Relaxed structures: Ba2Sr3Pd

Superlattices of Ba2Sr3Pd and Ba2Sr3Pt were built with (001) interfaces. Each has n planes of Pd and then n of Pt, and n was varied. Indices refer to the conventional cell of the ordered crystal (Immm). Each stands free: its atoms and lattice relaxed, so the two kinds of layer share one in-plane lattice. The two pure crystals are given unstrained, in the same structure.

Ba2Sr3Pd (Immm), relaxed in PBEsol (VASP):
{"group": "Immm", "cell": {"a": 4.389, "b": 5.955, "c": 21.75}, "sites": [["Ba", "4i", 0, 0, 0.1964], ["Pd", "2d", 0, 0.5, 0], ["Sr", "2a", 0, 0, 0], ["Sr", "4i", 0, 0, 0.4063]]}

Ba4Sr6PdPt (Pmmm), 1 + 1 superlattice, relaxed in PBEsol (VASP):
{"group": "Pmmm", "cell": {"a": 4.393, "b": 5.932, "c": 21.791}, "sites": [["Ba", "2q", 0, 0, 0.1974], ["Ba", "2t", 0.5, 0.5, 0.3039], ["Pd", "1d", 0.5, 0, 0.5], ["Pt", "1e", 0, 0.5, 0], ["Sr", "1a", 0, 0, 0], ["Sr", "1h", 0.5, 0.5, 0.5], ["Sr", "2q", 0, 0, 0.4062], ["Sr", "2t", 0.5, 0.5, 0.0917]]}

Ba4Sr6PdPt (Pmmn), 2 + 2 superlattice, relaxed in PBEsol (VASP):
{"group": "Pmmn", "origin": 2, "cell": {"a": 4.393, "b": 5.932, "c": 43.576}, "sites": [["Ba", "2a", 0.25, 0.25, 0.2763], ["Ba", "2a", 0.25, 0.25, 0.4736], ["Ba", "2a", 0.25, 0.25, 0.777], ["Ba", "2a", 0.25, 0.25, 0.9732], ["Pd", "2b", 0.25, 0.75, 0.875], ["Pt", "2b", 0.25, 0.75, 0.375], ["Sr", "2a", 0.25, 0.25, 0.0781], ["Sr", "2a", 0.25, 0.25, 0.1718], ["Sr", "2a", 0.25, 0.25, 0.3749], ["Sr", "2a", 0.25, 0.25, 0.5791], ["Sr", "2a", 0.25, 0.25, 0.6709], ["Sr", "2a", 0.25, 0.25, 0.8752]]}

Ba2Sr3Pt (Immm), relaxed in PBEsol (VASP):
{"group": "Immm", "cell": {"a": 4.38, "b": 5.915, "c": 21.886}, "sites": [["Ba", "4i", 0, 0, 0.1969], ["Pt", "2d", 0, 0.5, 0], ["Sr", "2a", 0, 0, 0], ["Sr", "4i", 0, 0, 0.4084]]}
